Relaxed structures: Sr3CaSe8

A uniaxial stress strained Sr3CaSe8 along [001]. Positive strain is tensile. Indices refer to the conventional cell of the ordered crystal (P2). The atoms and the rest of the lattice relaxed, so that the only stress is the imposed one.

Sr3CaSe8 (P2), relaxed in SG4 (VASP):
{"group": "P2", "cell": {"a": 8.609, "b": 4.616, "c": 9.182, "beta": 116.73}, "sites": [["Ca", "1b", 0, 0.6241, 0.5], ["Se", "2e", 0.1234, 0.1191, 0.354], ["Se", "2e", 0.1311, 0.396, 0.8397], ["Se", "2e", 0.3654, 0.8707, 0.6528], ["Se", "2e", 0.3696, 0.6124, 0.1534], ["Sr", "1a", 0, 0.8966, 0], ["Sr", "1c", 0.5, 0.116, 0], ["Sr", "1d", 0.5, 0.3668, 0.5]]}

Sr3CaSe8 (P2), +0.8% uniaxial strain along [001], relaxed in HSE06 (our DFT code):
{"group": "P2", "cell": {"a": 8.754, "b": 4.687, "c": 9.336, "beta": 116.29}, "sites": [["Ca", "1b", 0, 0.6294, 0.5], ["Se", "2e", 0.1184, 0.1231, 0.3512], ["Se", "2e", 0.1235, 0.3876, 0.8363], ["Se", "2e", 0.3731, 0.8681, 0.6562], ["Se", "2e", 0.3764, 0.619, 0.1566], ["Sr", "1a", 0, 0.8875, 0], ["Sr", "1c", 0.5, 0.1234, 0], ["Sr", "1d", 0.5, 0.3641, 0.5]]}

Sr3CaSe8 (P2), +0.8% uniaxial strain along [001], relaxed in PBEsol (our DFT code):
{"group": "P2", "cell": {"a": 8.602, "b": 4.616, "c": 9.205, "beta": 116.67}, "sites": [["Ca", "1b", 0, 0.6246, 0.5], ["Se", "2e", 0.1233, 0.1187, 0.3534], ["Se", "2e", 0.1304, 0.3955, 0.8393], ["Se", "2e", 0.366, 0.8714, 0.6532], ["Se", "2e", 0.3701, 0.6124, 0.1538], ["Sr", "1a", 0, 0.8955, 0], ["Sr", "1c", 0.5, 0.1165, 0], ["Sr", "1d", 0.5, 0.3674, 0.5]]}

Sr3CaSe8 (P2), +0.8% uniaxial strain along [001], relaxed in r2SCAN (our DFT code):
{"group": "P2", "cell": {"a": 8.743, "b": 4.688, "c": 9.311, "beta": 116.1}, "sites": [["Ca", "1b", 0, 0.6287, 0.5], ["Se", "2e", 0.12, 0.123, 0.3517], ["Se", "2e", 0.125, 0.3884, 0.8362], ["Se", "2e", 0.3709, 0.8675, 0.6559], ["Se", "2e", 0.3747, 0.6191, 0.1566], ["Sr", "1a", 0, 0.8883, 0], ["Sr", "1c", 0.5, 0.1236, 0], ["Sr", "1d", 0.5, 0.3634, 0.5]]}

Sr3CaSe8 (P2), +1.6% uniaxial strain along [001], relaxed in HSE06 (our DFT code):
{"group": "P2", "cell": {"a": 8.745, "b": 4.669, "c": 9.41, "beta": 116.49}, "sites": [["Ca", "1b", 0, 0.6274, 0.5], ["Se", "2e", 0.118, 0.1226, 0.3512], ["Se", "2e", 0.1236, 0.3886, 0.8368], ["Se", "2e", 0.3731, 0.8688, 0.6563], ["Se", "2e", 0.3765, 0.6179, 0.1569], ["Sr", "1a", 0, 0.8898, 0], ["Sr", "1c", 0.5, 0.1212, 0], ["Sr", "1d", 0.5, 0.3657, 0.5]]}

Sr3CaSe8 (P2), +1.6% uniaxial strain along [001], relaxed in PBEsol (our DFT code):
{"group": "P2", "cell": {"a": 8.589, "b": 4.597, "c": 9.278, "beta": 116.87}, "sites": [["Ca", "1b", 0, 0.6226, 0.5], ["Se", "2e", 0.1229, 0.1175, 0.3532], ["Se", "2e", 0.1304, 0.3969, 0.8394], ["Se", "2e", 0.3663, 0.8728, 0.6534], ["Se", "2e", 0.3704, 0.6107, 0.154], ["Sr", "1a", 0, 0.8979, 0], ["Sr", "1c", 0.5, 0.1137, 0], ["Sr", "1d", 0.5, 0.3698, 0.5]]}

Sr3CaSe8 (P2), +1.6% uniaxial strain along [001], relaxed in r2SCAN (our DFT code):
{"group": "P2", "cell": {"a": 8.732, "b": 4.671, "c": 9.385, "beta": 116.3}, "sites": [["Ca", "1b", 0, 0.6269, 0.5], ["Se", "2e", 0.1196, 0.1223, 0.3516], ["Se", "2e", 0.125, 0.3895, 0.8365], ["Se", "2e", 0.371, 0.8685, 0.6559], ["Se", "2e", 0.3749, 0.6176, 0.1567], ["Sr", "1a", 0, 0.8906, 0], ["Sr", "1c", 0.5, 0.1212, 0], ["Sr", "1d", 0.5, 0.3654, 0.5]]}

Sr3CaSe8 (P2), +2.4% uniaxial strain along [001], relaxed in HSE06 (our DFT code):
{"group": "P2", "cell": {"a": 8.731, "b": 4.652, "c": 9.484, "beta": 116.69}, "sites": [["Ca", "1b", 0, 0.6256, 0.5], ["Se", "2e", 0.1177, 0.1221, 0.3512], ["Se", "2e", 0.1238, 0.3895, 0.8373], ["Se", "2e", 0.373, 0.8699, 0.6562], ["Se", "2e", 0.3768, 0.6165, 0.1571], ["Sr", "1a", 0, 0.892, 0], ["Sr", "1c", 0.5, 0.1186, 0], ["Sr", "1d", 0.5, 0.3678, 0.5]]}

Sr3CaSe8 (P2), +2.4% uniaxial strain along [001], relaxed in PBEsol (our DFT code):
{"group": "P2", "cell": {"a": 8.579, "b": 4.578, "c": 9.351, "beta": 117.09}, "sites": [["Ca", "1b", 0, 0.6205, 0.5], ["Se", "2e", 0.1224, 0.1166, 0.3531], ["Se", "2e", 0.1304, 0.3983, 0.8399], ["Se", "2e", 0.3664, 0.8741, 0.6534], ["Se", "2e", 0.3706, 0.6089, 0.1542], ["Sr", "1a", 0, 0.9006, 0], ["Sr", "1c", 0.5, 0.1109, 0], ["Sr", "1d", 0.5, 0.3722, 0.5]]}

Sr3CaSe8 (P2), +2.4% uniaxial strain along [001], relaxed in r2SCAN (our DFT code):
{"group": "P2", "cell": {"a": 8.718, "b": 4.654, "c": 9.459, "beta": 116.49}, "sites": [["Ca", "1b", 0, 0.6252, 0.5], ["Se", "2e", 0.1192, 0.1217, 0.3515], ["Se", "2e", 0.1252, 0.3905, 0.8369], ["Se", "2e", 0.3711, 0.8696, 0.6559], ["Se", "2e", 0.3751, 0.6161, 0.1568], ["Sr", "1a", 0, 0.8928, 0], ["Sr", "1c", 0.5, 0.1184, 0], ["Sr", "1d", 0.5, 0.3677, 0.5]]}

Sr3CaSe8 (P2), +2.4% uniaxial strain along [001], relaxed in SG4 (VASP):
{"group": "P2", "cell": {"a": 8.567, "b": 4.559, "c": 9.369, "beta": 116.95}, "sites": [["Ca", "1b", 0, 0.3823, 0.5], ["Se", "2e", 0.2093, 0.5995, 0.8402], ["Se", "2e", 0.2131, 0.1248, 0.3469], ["Se", "2e", 0.2687, 0.8845, 0.6467], ["Se", "2e", 0.2837, 0.3932, 0.154], ["Sr", "1a", 0, 0.8929, 0], ["Sr", "1c", 0.5, 0.0952, 0], ["Sr", "1d", 0.5, 0.6254, 0.5]]}

Sr3CaSe8 (P2), +2.4% uniaxial strain along [001], other dimensions held, relaxed in HSE06 (our DFT code):
{"group": "P2", "cell": {"a": 8.811, "b": 4.704, "c": 9.484, "beta": 116.64}, "sites": [["Ca", "1b", 0, 0.6285, 0.5], ["Se", "2e", 0.1174, 0.123, 0.3509], ["Se", "2e", 0.1226, 0.3876, 0.8364], ["Se", "2e", 0.3742, 0.8688, 0.6565], ["Se", "2e", 0.3775, 0.6183, 0.1569], ["Sr", "1a", 0, 0.8883, 0], ["Sr", "1c", 0.5, 0.1219, 0], ["Sr", "1d", 0.5, 0.3658, 0.5]]}

Sr3CaSe8 (P2), +2.4% uniaxial strain along [001], other dimensions held, relaxed in PBEsol (our DFT code):
{"group": "P2", "cell": {"a": 8.656, "b": 4.634, "c": 9.351, "beta": 117.01}, "sites": [["Ca", "1b", 0, 0.6238, 0.5], ["Se", "2e", 0.1223, 0.118, 0.3529], ["Se", "2e", 0.1293, 0.3958, 0.8391], ["Se", "2e", 0.3672, 0.8726, 0.6537], ["Se", "2e", 0.3715, 0.6115, 0.1542], ["Sr", "1a", 0, 0.8961, 0], ["Sr", "1c", 0.5, 0.115, 0], ["Sr", "1d", 0.5, 0.3695, 0.5]]}

Sr3CaSe8 (P2), +2.4% uniaxial strain along [001], other dimensions held, relaxed in r2SCAN (our DFT code):
{"group": "P2", "cell": {"a": 8.795, "b": 4.706, "c": 9.459, "beta": 116.44}, "sites": [["Ca", "1b", 0, 0.6277, 0.5], ["Se", "2e", 0.1189, 0.1226, 0.3513], ["Se", "2e", 0.124, 0.3886, 0.8362], ["Se", "2e", 0.3721, 0.8685, 0.6562], ["Se", "2e", 0.3759, 0.6182, 0.1569], ["Sr", "1a", 0, 0.8892, 0], ["Sr", "1c", 0.5, 0.1219, 0], ["Sr", "1d", 0.5, 0.3654, 0.5]]}
